Relaxed structures: RbCd4Bi3

In RbCd4Bi3, every Rb atom was replaced by Na, K or Cs. Each began in the structure of RbCd4Bi3, and the atoms and the lattice relaxed within its symmetry.

RbCd4Bi3 (P4/mmm), unstable to distortion according to a learned potential, relaxed in PBEsol (VASP) (doubtful: two programs disagree under PBEsol):
{"group": "P4/mmm", "cell": {"a": 4.845, "c": 10.818}, "sites": [["Bi", "1b", 0, 0, 0.5], ["Bi", "2h", 0.5, 0.5, 0.1702], ["Cd", "4i", 0, 0.5, 0.3287], ["Rb", "1a", 0, 0, 0]]}

RbCd4Bi3 (P4/mmm), unstable to distortion according to a learned potential, relaxed in PBEsol+D3(BJ) (GPAW):
{"group": "P4/mmm", "cell": {"a": 4.689, "c": 10.779}, "sites": [["Bi", "1b", 0, 0, 0.5], ["Bi", "2h", 0.5, 0.5, 0.1637], ["Cd", "4i", 0, 0.5, 0.3263], ["Rb", "1a", 0, 0, 0]]}

RbCd4Bi3 (P4/mmm), unstable to distortion according to a learned potential, relaxed in TPSS (VASP):
{"group": "P4/mmm", "cell": {"a": 4.842, "c": 11.406}, "sites": [["Bi", "1b", 0, 0, 0.5], ["Bi", "2h", 0.5, 0.5, 0.1752], ["Cd", "4i", 0, 0.5, 0.3298], ["Rb", "1a", 0, 0, 0]]}

RbCd4Bi3 (P4/mmm), unstable to distortion according to a learned potential, relaxed in TM (VASP):
{"group": "P4/mmm", "cell": {"a": 4.732, "c": 11.253}, "sites": [["Bi", "1b", 0, 0, 0.5], ["Bi", "2h", 0.5, 0.5, 0.1703], ["Cd", "4i", 0, 0.5, 0.3285], ["Rb", "1a", 0, 0, 0]]}

NaCd4Bi3 (P4/mmm), unstable to distortion according to a learned potential, relaxed in PBEsol (VASP):
{"group": "P4/mmm", "cell": {"a": 4.56, "c": 11.335}, "sites": [["Bi", "1b", 0, 0, 0.5], ["Bi", "2h", 0.5, 0.5, 0.1495], ["Cd", "4i", 0, 0.5, 0.3191], ["Na", "1a", 0, 0, 0]]}

KCd4Bi3 (P4/mmm), unstable to distortion according to a learned potential, relaxed in PBEsol (VASP):
{"group": "P4/mmm", "cell": {"a": 4.781, "c": 10.919}, "sites": [["Bi", "1b", 0, 0, 0.5], ["Bi", "2h", 0.5, 0.5, 0.1655], ["Cd", "4i", 0, 0.5, 0.3263], ["K", "1a", 0, 0, 0]]}

CsCd4Bi3 (P4/mmm), unstable to distortion according to a learned potential, relaxed in PBEsol (VASP) (doubtful: two programs disagree under PBEsol):
{"group": "P4/mmm", "cell": {"a": 4.907, "c": 10.761}, "sites": [["Bi", "1b", 0, 0, 0.5], ["Bi", "2h", 0.5, 0.5, 0.176], ["Cd", "4i", 0, 0.5, 0.3314], ["Cs", "1a", 0, 0, 0]]}

CsCd4Bi3 (P4/mmm), unstable to distortion according to a learned potential, relaxed in PBEsol+D3(BJ) (GPAW) (doubtful: it relaxed to a cell whose proportions differ from the given one's by over 8%):
{"group": "P4/mmm", "cell": {"a": 4.779, "c": 10.609}, "sites": [["Bi", "1b", 0, 0, 0.5], ["Bi", "2h", 0.5, 0.5, 0.1699], ["Cd", "4i", 0, 0.5, 0.3296], ["Cs", "1a", 0, 0, 0]]}

CsCd4Bi3 (P4/mmm), unstable to distortion according to a learned potential, relaxed in TPSS (VASP):
{"group": "P4/mmm", "cell": {"a": 4.867, "c": 11.604}, "sites": [["Bi", "1b", 0, 0, 0.5], ["Bi", "2h", 0.5, 0.5, 0.1838], ["Cd", "4i", 0, 0.5, 0.3336], ["Cs", "1a", 0, 0, 0]]}

CsCd4Bi3 (P4/mmm), unstable to distortion according to a learned potential, relaxed in r2SCAN-L (VASP):
{"group": "P4/mmm", "cell": {"a": 4.875, "c": 11.567}, "sites": [["Bi", "1b", 0, 0, 0.5], ["Bi", "2h", 0.5, 0.5, 0.1841], ["Cd", "4i", 0, 0.5, 0.333], ["Cs", "1a", 0, 0, 0]]}

CsCd4Bi3 (P4/mmm), unstable to distortion according to a learned potential, relaxed in TM (VASP):
{"group": "P4/mmm", "cell": {"a": 4.772, "c": 11.378}, "sites": [["Bi", "1b", 0, 0, 0.5], ["Bi", "2h", 0.5, 0.5, 0.1786], ["Cd", "4i", 0, 0.5, 0.3321], ["Cs", "1a", 0, 0, 0]]}

CsCd4Bi3 (P4/mmm), held on the lattice of RbCd4Bi3, relaxed in r2SCAN (VASP):
{"group": "P4/mmm", "cell": {"a": 4.822, "c": 11.443}, "sites": [["Bi", "1b", 0, 0, 0.5], ["Bi", "2h", 0.5, 0.5, 0.1832], ["Cd", "4i", 0, 0.5, 0.3327], ["Cs", "1a", 0, 0, 0]]}

CsCd4Bi3 (P4/mmm), held on the lattice of RbCd4Bi3, relaxed in PBEsol (VASP):
{"group": "P4/mmm", "cell": {"a": 4.849, "c": 10.8}, "sites": [["Bi", "1b", 0, 0, 0.5], ["Bi", "2h", 0.5, 0.5, 0.1733], ["Cd", "4i", 0, 0.5, 0.3302], ["Cs", "1a", 0, 0, 0]]}
